Relaxed structures: PdAgO2

Films of PdAgO2 with (001) faces were cut to different thicknesses. Each has the bulk's composition, and bare surfaces. Indices refer to the conventional cell of the ordered crystal (P2/m). The in-plane lattice was held at the bulk's, and all atoms relaxed.

The (001) surface of PdAgO2 (P2/m), 8.4 Å film, relaxed in r2SCAN:
12
Lattice="6.2043 0 0 0 3.0209 0 0 0 20.1552" pbc="T T F"
O 0.66 0 6.47
Ag 4.844 0 7.16
Pd 1.679 1.51 7.269
O 2.87 0 7.958
O 0.294 1.51 8.796
Pd 0.149 0 10.078
Ag 3.251 0 10.078
O 0.004 1.51 11.359
O 3.633 0 12.197
Pd 4.823 1.51 12.886
Ag 1.659 0 12.995
O 5.842 0 13.685

The (001) surface of PdAgO2 (P2/m), 8.4 Å film, relaxed in PBEsol:
12
Lattice="6.1563 0 0 0 3.0166 0 0 0 20.1552" pbc="T T F"
O 0.684 0 6.505
Ag 4.848 0 7.197
Pd 1.708 1.508 7.289
O 2.892 0 7.969
O 0.297 1.508 8.816
Pd 0.148 0 10.078
Ag 3.226 0 10.078
O 6.155 1.508 11.339
O 3.56 0 12.186
Pd 4.744 1.508 12.866
Ag 1.604 0 12.958
O 5.768 0 13.65

The (001) surface of PdAgO2 (P2/m), 14.0 Å film, relaxed in r2SCAN:
20
Lattice="6.2043 0 0 0 3.0209 0 0 0 25.7462" pbc="T T F"
O 0.609 0 6.47
Ag 4.82 0 7.132
Pd 1.638 1.51 7.248
O 2.847 0 7.883
O 0.354 1.51 8.871
Ag 3.393 0 9.943
Pd 0.273 0 10.157
O 0.131 1.51 11.491
O 3.855 0 12.008
Ag 1.775 0 12.873
Pd 4.877 1.51 12.873
O 5.899 0 13.738
O 3.419 1.51 14.255
Pd 3.277 0 15.59
Ag 0.156 0 15.803
O 3.196 1.51 16.875
O 0.702 0 17.863
Pd 1.912 1.51 18.498
Ag 4.934 0 18.614
O 2.94 0 19.276

The (001) surface of PdAgO2 (P2/m), 14.0 Å film, relaxed in PBEsol:
20
Lattice="6.1563 0 0 0 3.0166 0 0 0 25.7462" pbc="T T F"
O 0.659 0 6.523
Ag 4.849 0 7.191
Pd 1.691 1.508 7.288
O 2.893 0 7.913
O 0.401 1.508 8.914
Ag 3.398 0 9.965
Pd 0.301 0 10.18
O 0.136 1.508 11.497
O 3.803 0 12.023
Ag 1.761 0 12.873
Pd 4.839 1.508 12.873
O 5.876 0 13.723
O 3.386 1.508 14.25
Pd 3.222 0 15.566
Ag 0.124 0 15.781
O 3.122 1.508 16.832
O 0.629 0 17.833
Pd 1.831 1.508 18.459
Ag 4.829 0 18.555
O 2.863 0 19.223

The (001) surface of PdAgO2 (P2/m), 19.6 Å film, relaxed in r2SCAN:
28
Lattice="6.2043 0 0 0 3.0209 0 0 0 31.3372" pbc="T T F"
O 0.621 0 6.446
Ag 4.828 0 7.114
Pd 1.649 1.51 7.226
O 2.855 0 7.873
O 0.341 1.51 8.831
Ag 3.371 0 9.941
Pd 0.238 0 10.116
O 0.073 1.51 11.438
O 3.811 0 12.021
Ag 1.769 0 12.861
Pd 4.853 1.51 12.86
O 5.906 0 13.669
O 3.464 1.51 14.327
Ag 0.298 0 15.669
Pd 3.401 0 15.669
O 3.337 1.51 17.011
O 0.895 0 17.669
Ag 5.032 0 18.476
Pd 1.948 1.51 18.477
O 2.99 0 19.316
O 0.524 1.51 19.9
Pd 0.358 0 21.221
Ag 3.43 0 21.396
O 0.255 1.51 22.506
O 3.946 0 23.465
Pd 5.152 1.51 24.111
Ag 1.973 0 24.224
O 6.18 0 24.891

The (001) surface of PdAgO2 (P2/m), 19.6 Å film, relaxed in PBEsol:
28
Lattice="6.1563 0 0 0 3.0166 0 0 0 31.3372" pbc="T T F"
O 0.656 0 6.523
Ag 4.841 0 7.192
Pd 1.688 1.508 7.289
O 2.887 0 7.925
O 0.377 1.508 8.893
Ag 3.369 0 9.987
Pd 0.265 0 10.16
O 0.084 1.508 11.462
O 3.771 0 12.057
Ag 1.765 0 12.883
Pd 4.826 1.508 12.882
O 5.893 0 13.675
O 3.447 1.508 14.345
Ag 0.296 0 15.669
Pd 3.374 0 15.669
O 3.301 1.508 16.992
O 0.856 0 17.663
Ag 4.983 0 18.454
Pd 1.923 1.508 18.455
O 2.977 0 19.28
O 0.508 1.508 19.875
Pd 0.327 0 21.177
Ag 3.379 0 21.351
O 0.215 1.508 22.444
O 3.861 0 23.412
Pd 5.06 1.508 24.048
Ag 1.907 0 24.146
O 6.093 0 24.815
